Trigonal PdPt2F9 from first principles

This crystal was modelled from PdF3 (P321) by replacing 66.7% of the Pd by Pt in an ordered pattern.

The geometry is from PBEsol (Quantum ESPRESSO, 45 Ry cutoff) under symmetry constraints. Single-point runs followed with r2SCAN (GPAW). Values from the machine-learned potential PET-MAD-S 1.6 follow a separate relaxation.

Computing times, on virtual CPUs of a shared Intel Xeon server
Method | k-points | One run
PBEsol (Quantum ESPRESSO) | 6×6×4 | 1.9 min on 4 CPUs
r2SCAN (GPAW) | 6×6×4 | not given
r2SCAN-L (VASP) | 6×6×4 | not given
PET-MAD-S 1.6 | n/a | under 1 s on 1 CPU
PBEsol+DMFT (w2dynamics) | 8×8×4 | not given
One run is the wall time to compute the 12-atom cell from scratch, at fixed geometry with those k-points, plus any analysis of its bands, orbitals and charges, which differs between methods. DMFT's k-points and times are for primitive cells, which can have fewer atoms, and one run covers its bands and all the iterations of its loop.

An atom moved by 0.9 Å as the cell relaxed, so its bonds may not be those that it was built with. The density of states is a broadened average over interpolated bands, and can be 20% or more from the value at the Fermi level itself.

Method | Formation energy (eV/atom) | Volume per atom (Å³) | Density of states within 0.4 eV of E_F (states/eV per atom)
PBEsol | −1.157 | 14.83 | 0.46
PET-MAD-S 1.6 | −1.379 | 14.23 | n/a
r2SCAN | n/a | n/a | 0.41

It has no band gap in PBEsol, and the states at the Fermi level are mainly Pd d and F p. The hybrid HSE06 in the program VASP has no result, as it failed a test of convergence. Dynamical mean-field theory (PBEsol+DMFT in w2dynamics; U = 5.2 eV and J = 0.7 eV on Pd d; a static U of 12 eV on F p) describes the paramagnet at 600 K. Such results depend on U and J, and some true Mott insulators stay metals. The paramagnet is a metal whose quasiparticles are damped, so its mass enhancement is rough. It has a mass enhancement of 2.0 and unscreened d moments of up to 1.6 μB.

At 0 K, PET-MAD-S 1.6 finds a vibration that is very soft or unstable.

Trigonal, P321 (No. 150), with a = 5.303 Å, c = 7.308 Å
F 6g (0.2666, 0.3410, 0.188), 3f (0, 0.3698, 1/2)
Pt 2d (1/3, 2/3, 0.344)
Pd 1a (0, 0, 0)